SrAgZn2Si2 (P-3m1)

SrAgZn2Si2 was derived from SrMgZn2Si2 (P-3m1) by replacing Mg by Ag.

We optimised the atoms and lattice with plane-wave PBEsol, keeping the symmetry. For comparison we relaxed it with the hybrid HSE06.

Computing times, on virtual CPUs of a shared AMD EPYC server
Method | k-points | One run
PBEsol | 11×11×5 | 29 s on 1 CPU
r2SCAN | 11×11×5 | 40 s on 1 CPU
HSE06 | 9×9×4 | 41 s on 4 CPUs
One run is the wall time to compute the 6-atom cell from scratch, at fixed geometry with those k-points, plus any analysis of its bands, orbitals and charges, which differs between methods.

A machine-learned potential finds that this structure, once disturbed, distorts and gains at least 9 meV per atom. The plasma energy is the unscreened one, from the bands' slopes on the Fermi surface, which was sampled on a fine grid of its own, and not on the k-mesh. It is not the plasmon's energy, which is shifted by transitions between bands. Among metals that have been measured, Drude fits to optical data mostly come within 10% of such values for simple and noble metals. They are up to about 40% lower for transition metals and their compounds, and lower still for strongly correlated ones. The mean over directions is a root mean square. The product ρλ of resistivity and mean free path follows from the Fermi surface alone, which was sampled on a fine grid of its own, and not on the k-mesh. It assumes one mean free path λ for all electrons, and gives neither ρ nor λ by itself. The smaller it is, the less resistivity a thin film's or wire's surfaces add. As a guide to real films it is rough: among metals that have been measured, fits to resistivity against thickness match it for some, and are larger for most, at times tenfold. The mean over directions is a harmonic one. HSE06 tends to make a metal's bands too wide and its moments too large, so a GGA is often nearer to measurement.

data_SrAgZn2Si2
_symmetry_space_group_name_H-M 'P-3m1'
_symmetry_Int_Tables_number 164
_cell_length_a 4.22
_cell_length_b 4.22
_cell_length_c 7.287
_cell_angle_alpha 90
_cell_angle_beta 90
_cell_angle_gamma 120
loop_
_atom_site_label
_atom_site_fract_x
_atom_site_fract_y
_atom_site_fract_z
Ag1 0 0 0.5
Si1 0.6667 0.3333 0.2764
Zn1 0.3333 0.6667 0.3176
Sr1 0 0 0

Formation energy (eV/atom): PBEsol gives −0.154, HSE06 gives −0.099
Volume per atom (Å³): PBEsol gives 18.73, HSE06 gives 19.69
Drude plasma energy (mean over directions), in eV: PBEsol gives 4.38
Resistivity times mean free path, ρλ (mean over directions), in 10⁻¹⁶ Ω m²: PBEsol gives 14.6

It has no band gap in PBEsol. It has none in HSE06 either.

At 0 K, PBEsol finds it unstable against strain.